Relaxed structures: Au4In7Bi

In Au4In7Bi, one Bi atom in 4 was replaced by Sn or Sb. All runs used one cell of 48 atoms, in which the atoms and the lattice relaxed.

Au4In7Bi (P-43m), relaxed in BEEF-vdW (VASP):
{"group": "P-43m", "cell": {"a": 6.86}, "sites": [["Au", "4e", 0.2432, 0.2432, 0.7568], ["Bi", "1b", 0.5, 0.5, 0.5], ["In", "1a", 0, 0, 0], ["In", "3c", 0, 0.5, 0.5], ["In", "3d", 0, 0, 0.5]]}

Sn substituting for Bi in Au4In7Bi (P-43m), 1 in 4, relaxed in r2SCAN (our DFT code):
{"group": "I-43m", "cell": {"a": 13.26}, "sites": [["Au", "8c", 0.1245, 0.1245, 0.1245], ["Au", "24g", 0.1291, 0.3707, 0.3707], ["Bi", "6b", 0, 0, 0.5], ["In", "8c", 0.2474, 0.2474, 0.2474], ["In", "12d", 0, 0.25, 0.5], ["In", "12e", 0, 0, 0.2488], ["In", "24g", 0.0001, 0.2493, 0.7507], ["Sn", "2a", 0, 0, 0]]}

Sn substituting for Bi in Au4In7Bi (P-43m), 1 in 4, relaxed in PBEsol (our DFT code):
{"group": "I-43m", "cell": {"a": 13.188}, "sites": [["Au", "8c", 0.1245, 0.1245, 0.1245], ["Au", "24g", 0.1285, 0.3712, 0.3712], ["Bi", "6b", 0, 0, 0.5], ["In", "8c", 0.2477, 0.2477, 0.2477], ["In", "12d", 0, 0.25, 0.5], ["In", "12e", 0, 0, 0.249], ["In", "24g", 0.0001, 0.2493, 0.7507], ["Sn", "2a", 0, 0, 0]]}

Sn substituting for Bi in Au4In7Bi (P-43m), 1 in 4, relaxed in BEEF-vdW (VASP):
{"group": "I-43m", "cell": {"a": 13.698}, "sites": [["Au", "8c", 0.1242, 0.1242, 0.1242], ["Au", "24g", 0.1285, 0.3711, 0.3711], ["Bi", "6b", 0, 0, 0.5], ["In", "8c", 0.2476, 0.2476, 0.2476], ["In", "12d", 0, 0.25, 0.5], ["In", "12e", 0, 0, 0.2493], ["In", "24g", 0.0004, 0.2493, 0.7507], ["Sn", "2a", 0, 0, 0]]}

Sb substituting for Bi in Au4In7Bi (P-43m), 1 in 4, relaxed in r2SCAN (our DFT code):
{"group": "I-43m", "cell": {"a": 13.275}, "sites": [["Au", "8c", 0.1253, 0.1253, 0.1253], ["Au", "24g", 0.1287, 0.3705, 0.3705], ["Bi", "6b", 0, 0, 0.5], ["In", "8c", 0.2477, 0.2477, 0.2477], ["In", "12d", 0, 0.25, 0.5], ["In", "12e", 0, 0, 0.2505], ["In", "24g", 0.0006, 0.2493, 0.7507], ["Sb", "2a", 0, 0, 0]]}

Sb substituting for Bi in Au4In7Bi (P-43m), 1 in 4, relaxed in PBEsol (our DFT code):
{"group": "I-43m", "cell": {"a": 13.197}, "sites": [["Au", "8c", 0.1249, 0.1249, 0.1249], ["Au", "24g", 0.1282, 0.371, 0.371], ["Bi", "6b", 0, 0, 0.5], ["In", "8c", 0.2478, 0.2478, 0.2478], ["In", "12d", 0, 0.25, 0.5], ["In", "12e", 0, 0, 0.2505], ["In", "24g", 0.0005, 0.2493, 0.7507], ["Sb", "2a", 0, 0, 0]]}

Sb substituting for Bi in Au4In7Bi (P-43m), 1 in 4, relaxed in BEEF-vdW (VASP):
{"group": "I-43m", "cell": {"a": 13.7}, "sites": [["Au", "8c", 0.1247, 0.1247, 0.1247], ["Au", "24g", 0.1281, 0.3707, 0.3707], ["Bi", "6b", 0, 0, 0.5], ["In", "8c", 0.2474, 0.2474, 0.2474], ["In", "12d", 0, 0.25, 0.5], ["In", "12e", 0, 0, 0.2505], ["In", "24g", 0.0009, 0.2492, 0.7508], ["Sb", "2a", 0, 0, 0]]}
